Relaxed structures: CoPd2

Films of CoPd2 with (001) faces were cut to different thicknesses. Each has the bulk's composition, and bare surfaces. The in-plane lattice was held at the bulk's, and all atoms relaxed.

The (001) surface of CoPd2 (I4/mmm), 5.5 Å film, spin-polarized, relaxed in r2SCAN:
3
Lattice="2.7072 0 0 0 2.7072 0 0 0 16.4931" pbc="T T F"
Pd 0 0 6.483
Co 1.354 1.354 8.247
Pd 0 0 10.011

The (001) surface of CoPd2 (I4/mmm), 5.5 Å film, spin-polarized, relaxed in PBEsol:
3
Lattice="2.6866 0 0 0 2.6866 0 0 0 16.4931" pbc="T T F"
Pd 0 0 6.53
Co 1.343 1.343 8.247
Pd 0 0 9.963

The (001) surface of CoPd2 (I4/mmm), 11.1 Å film, spin-polarized, relaxed in r2SCAN:
6
Lattice="2.7072 0 0 0 2.7072 0 0 0 22.041" pbc="T T F"
Pd 0 0 6.428
Co 1.354 1.354 8.173
Pd 0 0 9.98
Pd 1.354 1.354 12.061
Co 0 0 13.868
Pd 1.354 1.354 15.613

The (001) surface of CoPd2 (I4/mmm), 11.1 Å film, spin-polarized, relaxed in PBEsol:
6
Lattice="2.6866 0 0 0 2.6866 0 0 0 22.041" pbc="T T F"
Pd 0 0 6.529
Co 1.343 1.343 8.239
Pd 0 0 9.993
Pd 1.343 1.343 12.048
Co 0 0 13.802
Pd 1.343 1.343 15.512

The (001) surface of CoPd2 (I4/mmm), 16.6 Å film, spin-polarized, relaxed in r2SCAN:
9
Lattice="2.7072 0 0 0 2.7072 0 0 0 27.5889" pbc="T T F"
Pd 0 0 6.371
Co 1.354 1.354 8.117
Pd 0 0 9.926
Pd 1.354 1.354 12.009
Co 0 0 13.794
Pd 1.354 1.354 15.58
Pd 0 0 17.663
Co 1.354 1.354 19.472
Pd 0 0 21.218

The (001) surface of CoPd2 (I4/mmm), 16.6 Å film, spin-polarized, relaxed in PBEsol:
9
Lattice="2.6866 0 0 0 2.6866 0 0 0 27.5889" pbc="T T F"
Pd 0 0 6.526
Co 1.343 1.343 8.237
Pd 0 0 9.992
Pd 1.343 1.343 12.05
Co 0 0 13.794
Pd 1.343 1.343 15.539
Pd 0 0 17.597
Co 1.343 1.343 19.352
Pd 0 0 21.063

The (001) surface of CoPd2 (I4/mmm), 22.2 Å film, spin-polarized, relaxed in r2SCAN:
12
Lattice="2.7072 0 0 0 2.7072 0 0 0 33.1367" pbc="T T F"
Pd 0 0 6.318
Co 1.354 1.354 8.064
Pd 0 0 9.874
Pd 1.354 1.354 11.956
Co 0 0 13.741
Pd 1.354 1.354 15.526
Pd 0 0 17.61
Co 1.354 1.354 19.395
Pd 0 0 21.181
Pd 1.354 1.354 23.263
Co 0 0 25.073
Pd 1.354 1.354 26.819

The (001) surface of CoPd2 (I4/mmm), 22.2 Å film, spin-polarized, relaxed in PBEsol:
12
Lattice="2.6866 0 0 0 2.6866 0 0 0 33.1367" pbc="T T F"
Pd 0 0 6.524
Co 1.343 1.343 8.236
Pd 0 0 9.991
Pd 1.343 1.343 12.047
Co 0 0 13.794
Pd 1.343 1.343 15.539
Pd 0 0 17.598
Co 1.343 1.343 19.342
Pd 0 0 21.089
Pd 1.343 1.343 23.146
Co 0 0 24.901
Pd 1.343 1.343 26.612
